Relaxed structures: Co3Ga4

Films of Co3Ga4 with (0001) faces were cut to different thicknesses. Each has the bulk's composition, and bare surfaces. The in-plane lattice was held at the bulk's, and all atoms relaxed.

Co3Ga4 (R-3m), relaxed in r2SCAN+rVV10:
{"group": "R-3m", "cell": {"a": 3.994, "c": 19.189}, "sites": [["Co", "3a", 0, 0, 0], ["Co", "6c", 0, 0, 0.2552], ["Ga", "6c", 0, 0, 0.1296], ["Ga", "6c", 0, 0, 0.3819]]}

The (0001) surface of Co3Ga4 (R-3m), 6.4 Å film, relaxed in r2SCAN:
7
Lattice="4.0065 0 0 -2.0032 3.4697 0 0 0 17.9839" pbc="T T F"
Ga 2.003 1.157 6.547
Co 0 0 7.491
Ga 0 2.313 8.025
Co 2.003 1.157 8.992
Ga 0 0 9.958
Co 0 2.313 10.493
Ga 2.003 1.157 11.437

The (0001) surface of Co3Ga4 (R-3m), 6.4 Å film, relaxed in PBEsol:
7
Lattice="3.9982 0 0 -1.9991 3.4625 0 0 0 17.9839" pbc="T T F"
Ga 1.999 1.154 6.542
Co 0 0 7.485
Ga 0 2.308 8.037
Co 1.999 1.154 8.992
Ga 0 0 9.947
Co 0 2.308 10.499
Ga 1.999 1.154 11.442

The (0001) surface of Co3Ga4 (R-3m), 6.4 Å film, relaxed in r2SCAN+rVV10:
7
Lattice="3.9939 0 0 -1.997 3.4588 0 0 0 17.9839" pbc="T T F"
Ga 1.997 1.153 6.547
Co 0 0 7.491
Ga 0 2.306 8.03
Co 1.997 1.153 8.992
Ga 0 0 9.954
Co 0 2.306 10.493
Ga 1.997 1.153 11.437

The (0001) surface of Co3Ga4 (R-3m), 12.8 Å film, relaxed in r2SCAN:
14
Lattice="4.0065 0 0 -2.0032 3.4697 0 0 0 24.391" pbc="T T F"
Ga 2.003 1.157 6.554
Co 0 0 7.468
Ga 0 2.313 7.994
Co 2.003 1.157 9.047
Ga 0 0 9.899
Co 0 2.313 10.469
Ga 2.003 1.157 11.506
Ga 0 2.313 12.885
Co 2.003 1.157 13.922
Ga 0 0 14.492
Co 0 2.313 15.344
Ga 2.003 1.157 16.397
Co 0 0 16.923
Ga 0 2.313 17.837

The (0001) surface of Co3Ga4 (R-3m), 12.8 Å film, relaxed in PBEsol:
14
Lattice="3.9982 0 0 -1.9991 3.4625 0 0 0 24.391" pbc="T T F"
Ga 1.999 1.154 6.551
Co 0 0 7.471
Ga 0 2.308 8.01
Co 1.999 1.154 9.052
Ga 0 0 9.903
Co 0 2.308 10.474
Ga 1.999 1.154 11.506
Ga 0 2.308 12.885
Co 1.999 1.154 13.917
Ga 0 0 14.487
Co 0 2.308 15.339
Ga 1.999 1.154 16.381
Co 0 0 16.92
Ga 0 2.308 17.84

The (0001) surface of Co3Ga4 (R-3m), 12.8 Å film, relaxed in r2SCAN+rVV10:
14
Lattice="3.9939 0 0 -1.997 3.4588 0 0 0 24.391" pbc="T T F"
Ga 1.997 1.153 6.563
Co 0 0 7.481
Ga 0 2.306 8.009
Co 1.997 1.153 9.054
Ga 0 0 9.909
Co 0 2.306 10.475
Ga 1.997 1.153 11.508
Ga 0 2.306 12.883
Co 1.997 1.153 13.916
Ga 0 0 14.482
Co 0 2.306 15.337
Ga 1.997 1.153 16.382
Co 0 0 16.91
Ga 0 2.306 17.828

The (0001) surface of Co3Ga4 (R-3m), 19.2 Å film, relaxed in r2SCAN:
21
Lattice="4.0065 0 0 -2.0032 3.4697 0 0 0 30.798" pbc="T T F"
Ga 2.003 1.157 6.543
Co 0 0 7.456
Ga 0 2.313 7.984
Co 2.003 1.157 9.039
Ga 0 0 9.885
Co 0 2.313 10.456
Ga 2.003 1.157 11.492
Ga 0 2.313 12.893
Co 2.003 1.157 13.89
Ga 0 0 14.465
Co 0 2.313 15.399
Ga 2.003 1.157 16.333
Co 0 0 16.908
Ga 0 2.313 17.905
Ga 0 0 19.306
Co 0 2.313 20.342
Ga 2.003 1.157 20.913
Co 0 0 21.759
Ga 0 2.313 22.814
Co 2.003 1.157 23.342
Ga 0 0 24.255

The (0001) surface of Co3Ga4 (R-3m), 19.2 Å film, relaxed in PBEsol:
21
Lattice="3.9982 0 0 -1.9991 3.4625 0 0 0 30.798" pbc="T T F"
Ga 1.999 1.154 6.546
Co 0 0 7.466
Ga 0 2.308 8.008
Co 1.999 1.154 9.051
Ga 0 0 9.897
Co 0 2.308 10.469
Ga 1.999 1.154 11.5
Ga 0 2.308 12.899
Co 1.999 1.154 13.895
Ga 0 0 14.464
Co 0 2.308 15.399
Ga 1.999 1.154 16.334
Co 0 0 16.903
Ga 0 2.308 17.899
Ga 0 0 19.298
Co 0 2.308 20.329
Ga 1.999 1.154 20.901
Co 0 0 21.747
Ga 0 2.308 22.79
Co 1.999 1.154 23.332
Ga 0 0 24.252

The (0001) surface of Co3Ga4 (R-3m), 19.2 Å film, relaxed in r2SCAN+rVV10:
21
Lattice="3.9939 0 0 -1.997 3.4588 0 0 0 30.798" pbc="T T F"
Ga 1.997 1.153 6.563
Co 0 0 7.48
Ga 0 2.306 8.01
Co 1.997 1.153 9.057
Ga 0 0 9.906
Co 0 2.306 10.473
Ga 1.997 1.153 11.505
Ga 0 2.306 12.901
Co 1.997 1.153 13.897
Ga 0 0 14.465
Co 0 2.306 15.399
Ga 1.997 1.153 16.333
Co 0 0 16.901
Ga 0 2.306 17.897
Ga 0 0 19.293
Co 0 2.306 20.325
Ga 1.997 1.153 20.892
Co 0 0 21.741
Ga 0 2.306 22.788
Co 1.997 1.153 23.318
Ga 0 0 24.235
